Orthorhombic HfTeH2 from first principles

HfTeH2 was derived from HfSeH2 (Pmn21) by replacing Se by Te.

Method
The geometry is from r2SCAN (our DFT code, 500 eV cutoff) under symmetry constraints. Single-point runs followed with RPA@r2SCAN (VASP). Values from PBEsol (our DFT code) and the machine-learned potential MACE-MPA-0 follow a separate relaxation.

Computing times, on virtual CPUs of a shared AMD EPYC server
Method | k-points | One run
r2SCAN (our DFT code) | 12×8×7 | 2.2 min on 1 CPU
r2SCAN (VASP) | 12×8×7 | not given
PBEsol (our DFT code) | 12×8×7 | 79 s on 1 CPU
TPSS (VASP) | 12×8×7 | not given
MVS (VASP) | 12×8×7 | not given
HSE06 (our DFT code) | 11×8×7 | 78 s on 8 CPUs
RPA@r2SCAN (VASP) | n/a | not given
MACE-MPA-0 | n/a | under 1 s on 1 CPU
One run is the wall time to compute the 8-atom cell from scratch, at fixed geometry with those k-points, plus any analysis of its bands, orbitals and charges, which differs between methods. The RPA's time for a cell covers about twenty starts of its program, on the primitive cell and several k-meshes, which count as one run.

The RPA's numerical error is about 5 meV per atom in a crystal with a clear gap and 15 in one without, or at times three times that, so it doesn't resolve smaller differences.

Structure
The crystal is orthorhombic (Pmn21). Its primitive cell in POSCAR format:
HfTeH2
1.0
3.6057 0 0
0 5.4363 0
0 0 5.6507
H Te Hf
4 2 2
Direct
0 0.0824 0.3616
0.5 0.9176 0.8616
0 0.8951 0.6833
0.5 0.1049 0.1833
0 0.6168 0.2092
0.5 0.3832 0.7092
0 0.0985 0.0059
0.5 0.9015 0.5059

Properties
Property | r2SCAN | PBEsol | RPA@r2SCAN | MACE-MPA-0
Formation energy (eV/atom) | −0.597 | −0.603 | −0.542 | −0.582
Volume per atom (Å³) | 13.85 | 13.28 | n/a | 14.06
Bulk modulus (GPa) | n/a | 95 | n/a | 73
Shear modulus (GPa) | n/a | 69 | n/a | 56
Debye temperature from elasticity (K) | n/a | 371 | n/a | 338
Highest TO phonon at Γ (cm⁻¹) | 1317 | 1309 | n/a | 1167

It has no band gap in r2SCAN.

Stability
At 0 K, r2SCAN finds no imaginary vibration at the zone centre.